Relaxed structures: LuVAsO

In LuVAsO, every As atom was replaced by P or Bi. Each began in the structure of LuVAsO, and the atoms and the lattice relaxed within its symmetry.

LuVAsO (Pmma), spin-polarized, relaxed in PBEsol:
{"group": "Pmma", "cell": {"a": 5.603, "b": 3.961, "c": 6.2}, "sites": [["As", "2e", 0.25, 0, 0.2942], ["Lu", "2e", 0.25, 0, 0.8344], ["O", "2f", 0.25, 0.5, 0.7333], ["V", "2d", 0, 0.5, 0.5]]}

LuVAsO (Pmma), spin-polarized, relaxed in r2SCAN+D3(BJ):
{"group": "Pmma", "cell": {"a": 5.686, "b": 4.056, "c": 6.109}, "sites": [["As", "2e", 0.25, 0, 0.2917], ["Lu", "2e", 0.25, 0, 0.8288], ["O", "2f", 0.25, 0.5, 0.7424], ["V", "2d", 0, 0.5, 0.5]]}

LuVPO (Pmma), spin-polarized, relaxed in PBEsol:
{"group": "Pmma", "cell": {"a": 5.443, "b": 4.012, "c": 5.938}, "sites": [["Lu", "2e", 0.25, 0, 0.8353], ["O", "2f", 0.25, 0.5, 0.7482], ["P", "2e", 0.25, 0, 0.3054], ["V", "2d", 0, 0.5, 0.5]]}

LuVPO (Pmma), spin-polarized, relaxed in r2SCAN+D3(BJ):
{"group": "Pmma", "cell": {"a": 5.551, "b": 4.065, "c": 5.913}, "sites": [["Lu", "2e", 0.25, 0, 0.8325], ["O", "2f", 0.25, 0.5, 0.7538], ["P", "2e", 0.25, 0, 0.2998], ["V", "2d", 0, 0.5, 0.5]]}

LuVBiO (Pmma), spin-polarized, relaxed in PBEsol:
{"group": "Pmma", "cell": {"a": 6.076, "b": 3.9, "c": 6.803}, "sites": [["Bi", "2e", 0.25, 0, 0.267], ["Lu", "2e", 0.25, 0, 0.8136], ["O", "2f", 0.25, 0.5, 0.7006], ["V", "2d", 0, 0.5, 0.5]]}

LuVBiO (Pmma), spin-polarized, relaxed in r2SCAN+D3(BJ):
{"group": "Pmma", "cell": {"a": 6.128, "b": 4.043, "c": 6.67}, "sites": [["Bi", "2e", 0.25, 0, 0.2675], ["Lu", "2e", 0.25, 0, 0.8074], ["O", "2f", 0.25, 0.5, 0.7116], ["V", "2d", 0, 0.5, 0.5]]}

LuVPO (Pmma), held on the lattice of LuVAsO, spin-polarized, relaxed in r2SCAN:
{"group": "Pmma", "cell": {"a": 5.721, "b": 4.063, "c": 6.158}, "sites": [["Lu", "2e", 0.25, 0, 0.832], ["O", "2f", 0.25, 0.5, 0.7413], ["P", "2e", 0.25, 0, 0.2932], ["V", "2d", 0, 0.5, 0.5]]}

LuVPO (Pmma), held on the lattice of LuVAsO, spin-polarized, relaxed in PBEsol:
{"group": "Pmma", "cell": {"a": 5.603, "b": 3.961, "c": 6.2}, "sites": [["Lu", "2e", 0.25, 0, 0.8377], ["O", "2f", 0.25, 0.5, 0.7345], ["P", "2e", 0.25, 0, 0.2984], ["V", "2d", 0, 0.5, 0.5]]}

LuVPO (Pmma), held on the lattice of LuVAsO, spin-polarized, relaxed in r2SCAN+D3(BJ):
{"group": "Pmma", "cell": {"a": 5.686, "b": 4.056, "c": 6.109}, "sites": [["Lu", "2e", 0.25, 0, 0.8329], ["O", "2f", 0.25, 0.5, 0.7434], ["P", "2e", 0.25, 0, 0.2943], ["V", "2d", 0, 0.5, 0.5]]}
